Relaxed structures: Ga2AlN3

The amount of C in Ga2AlN3 was varied, by putting it in place of one N atom (site 2 of 6) in cells of 48 and 12 atoms. In each cell the atoms and the lattice relaxed.

Ga2AlN3 (P3m1), relaxed in r2SCAN (VASP):
{"group": "P3m1", "cell": {"a": 3.16, "c": 15.388}, "sites": [["Al", "1b", "1/3", "2/3", 0.6672], ["Al", "1b", "1/3", "2/3", 0.9978], ["Ga", "1b", "1/3", "2/3", 0.3329], ["Ga", "1c", "2/3", "1/3", 0.1636], ["Ga", "1c", "2/3", "1/3", 0.5025], ["Ga", "1c", "2/3", "1/3", 0.8332], ["N", "1b", "1/3", "2/3", 0.1207], ["N", "1b", "1/3", "2/3", 0.4602], ["N", "1b", "1/3", "2/3", 0.7901], ["N", "1c", "2/3", "1/3", 0.2908], ["N", "1c", "2/3", "1/3", 0.6302], ["N", "1c", "2/3", "1/3", 0.9608]]}

C substituting for N (site 2 of 6) in Ga2AlN3 (P3m1), 4.17% C, relaxed in r2SCAN (VASP):
{"group": "P3m1", "cell": {"a": 6.32, "c": 15.47}, "sites": [["Al", "1a", 0, 0, 0.6672], ["Al", "1a", 0, 0, 0.9938], ["Al", "3d", 0.0011, 0.5006, 0.997], ["Al", "3d", 0.5002, 0.0003, 0.667], ["C", "1a", 0, 0, 0.1198], ["Ga", "1a", 0, 0, 0.3335], ["Ga", "1c", "2/3", "1/3", 0.1639], ["Ga", "1c", "2/3", "1/3", 0.5035], ["Ga", "1c", "2/3", "1/3", 0.833], ["Ga", "3d", 0.1665, 0.333, 0.5029], ["Ga", "3d", 0.1666, 0.3332, 0.1662], ["Ga", "3d", 0.1672, 0.3345, 0.8318], ["Ga", "3d", 0.5004, 0.0007, 0.3347], ["N", "1a", 0, 0, 0.4603], ["N", "1a", 0, 0, 0.7894], ["N", "1c", "2/3", "1/3", 0.291], ["N", "1c", "2/3", "1/3", 0.63], ["N", "1c", "2/3", "1/3", 0.9607], ["N", "3d", 0.0008, 0.5004, 0.1208], ["N", "3d", 0.1666, 0.3333, 0.6299], ["N", "3d", 0.1679, 0.3357, 0.2928], ["N", "3d", 0.1679, 0.3358, 0.9583], ["N", "3d", 0.5003, 0.0005, 0.461], ["N", "3d", 0.5005, 0.0009, 0.7889]]}

C substituting for N (site 2 of 6) in Ga2AlN3 (P3m1), 4.17% C, relaxed in PBEsol (VASP):
{"group": "P3m1", "cell": {"a": 6.315, "c": 15.459}, "sites": [["Al", "1a", 0, 0, 0.6671], ["Al", "1a", 0, 0, 0.994], ["Al", "3d", 0.001, 0.5005, 0.9972], ["Al", "3d", 0.5001, 0.0003, 0.6667], ["C", "1a", 0, 0, 0.1203], ["Ga", "1a", 0, 0, 0.3333], ["Ga", "1c", "2/3", "1/3", 0.1643], ["Ga", "1c", "2/3", "1/3", 0.5031], ["Ga", "1c", "2/3", "1/3", 0.833], ["Ga", "3d", 0.1665, 0.3329, 0.5027], ["Ga", "3d", 0.1666, 0.3332, 0.1664], ["Ga", "3d", 0.1673, 0.3346, 0.832], ["Ga", "3d", 0.5004, 0.0007, 0.3347], ["N", "1a", 0, 0, 0.46], ["N", "1a", 0, 0, 0.7898], ["N", "1c", "2/3", "1/3", 0.2912], ["N", "1c", "2/3", "1/3", 0.6294], ["N", "1c", "2/3", "1/3", 0.9604], ["N", "3d", 0.0007, 0.5004, 0.1214], ["N", "3d", 0.1666, 0.3332, 0.6294], ["N", "3d", 0.1679, 0.3358, 0.2928], ["N", "3d", 0.168, 0.3359, 0.9582], ["N", "3d", 0.5002, 0.0005, 0.4608], ["N", "3d", 0.5004, 0.0009, 0.7892]]}

C substituting for N (site 2 of 6) in Ga2AlN3 (P3m1), 16.7% C, spin-polarized, relaxed in r2SCAN (VASP):
12
Lattice="-1.5779 2.733 0 -1.5779 -2.733 0 0 0 15.7407" pbc="T T T"
C -1.578 -0.911 1.863
Ga -1.578 0.911 2.722
N -1.578 0.911 4.675
Ga -1.578 -0.911 5.336
N -1.578 -0.911 7.287
Ga -1.578 0.911 7.95
N -1.578 0.911 9.907
Al -1.578 -0.911 10.491
N -1.578 -0.911 12.373
Ga -1.578 0.911 13.048
N -1.578 0.911 15.003
Al -1.578 -0.911 15.593

C substituting for N (site 2 of 6) in Ga2AlN3 (P3m1), 16.7% C, spin-polarized, relaxed in PBEsol (VASP):
12
Lattice="-1.5762 2.7301 0 -1.5762 -2.7301 0 0 0 15.7314" pbc="T T T"
C -1.576 -0.91 1.87
Ga -1.576 0.91 2.727
N -1.576 0.91 4.673
Ga -1.576 -0.91 5.333
N -1.576 -0.91 7.278
Ga -1.576 0.91 7.941
N -1.576 0.91 9.891
Al -1.576 -0.91 10.481
N -1.576 -0.91 12.369
Ga -1.576 0.91 13.043
N -1.576 0.91 14.992
Al -1.576 -0.91 15.589
